Relaxed structures: CdPSe3

Sheets with different numbers of (0001) layers were taken from layered CdPSe3, stacked as in the bulk. Indices refer to the conventional cell of the ordered crystal (R-3). Each sheet stands free in vacuum, and its atoms and in-plane lattice relaxed.

CdPSe3 (R-3), relaxed in rev-vdW-DF2 (Quantum ESPRESSO):
{"group": "R-3", "cell": {"a": 6.563, "c": 20.071}, "sites": [["Cd", "6c", 0, 0, 0.1771], ["P", "6c", 0, 0, 0.443], ["Se", "18f", 0.0017, 0.6448, 0.7443]]}

A sheet of CdPSe3 (R-3), 1 layer, relaxed in rev-vdW-DF2 (Quantum ESPRESSO):
10
Lattice="6.5552 0 0 -3.2776 5.6769 0 0 0 16.5744" pbc="T T F"
Se 2.15 0.097 6.495
Se 5.396 1.813 6.495
Se 2.287 3.767 6.495
P 3.278 1.892 7.144
Cd 0 3.785 8.165
Cd 0 0 8.409
P 3.278 1.892 9.431
Se 4.269 0.018 10.079
Se 1.159 1.971 10.079
Se 4.405 3.688 10.079

A sheet of CdPSe3 (R-3), 2 layers, relaxed in rev-vdW-DF2 (Quantum ESPRESSO):
20
Lattice="6.558 0 0 -3.279 5.6794 0 0 0 23.2201" pbc="T T F"
Se 2.125 0.112 6.465
Se 5.398 1.785 6.465
Se 2.313 3.783 6.465
P 3.279 1.893 7.106
Cd 0 3.786 8.086
Cd 0 0 8.424
P 3.279 1.893 9.394
Se 4.243 0.001 10.045
Se 1.158 2.004 10.045
Se 4.435 3.674 10.045
Se -0.964 1.892 13.175
Se 2.123 3.898 13.175
Se -1.158 5.569 13.175
P 0 0 13.826
Cd 3.279 1.893 14.796
Cd 0 3.786 15.134
P 0 0 16.114
Se 4.439 0.109 16.755
Se 1.154 1.781 16.755
Se 4.245 3.79 16.755
